Trigonal WSnS2Se2 from first principles

The starting structure is that of WS2 (R3m), with 1/2 of the W replaced by Sn and 1/2 of the S replaced by Se in one ordered arrangement.

The geometry is from r2SCAN+D3(BJ) (VASP, 450 eV cutoff) under symmetry constraints. Values from rev-vdW-DF2 (VASP) follow a separate relaxation.

Computing times, on virtual CPUs of a shared Intel Xeon server
Method | k-points | One run
r2SCAN+D3(BJ) (VASP) | 12×12×12 | 4.9 min on 2 CPUs
rev-vdW-DF2 (VASP) | 12×12×12 | 2.8 min on 2 CPUs
MS1 (VASP) | 12×12×12 | 5.4 min on 2 CPUs
r2SCAN+rVV10 (VASP) | 12×12×12 | 11 min on 2 CPUs
HSE06+D3(BJ) (VASP) | 10×10×10 | 74 min on 16 CPUs
One run is the wall time to compute the 6-atom cell from scratch, at fixed geometry with those k-points, plus any analysis of its bands, orbitals and charges, which differs between methods. HSE06+D3(BJ) (VASP) takes its exact exchange from every second k-point along each axis.

The formation energy's elemental references include the S8 molecule. The density of states is a broadened average over interpolated bands, and can be 20% or more from the value at the Fermi level itself.

The crystal is trigonal (R3m). Its primitive cell in extended XYZ format, in Å:
6
Lattice="3.4465 0 0 -1.7233 -2.9848 0 0 1.9899 -12.5853" pbc="T T T"
S 1.723 -0.995 -1.751
S 0 0 -4.706
Se 1.723 0.995 -10.972
Se 0 0 -7.795
Sn 0 0 -0.152
W 0 -1.99 -6.163

Formation energy (eV/atom): r2SCAN+D3(BJ) gives −0.375, rev-vdW-DF2 gives −0.338
Volume per atom (Å³): r2SCAN+D3(BJ) gives 21.58, rev-vdW-DF2 gives 21.61
Density of states at E_F (states/eV per atom): r2SCAN+D3(BJ) gives 0.14, rev-vdW-DF2 gives 0.31

It has no band gap in r2SCAN+D3(BJ).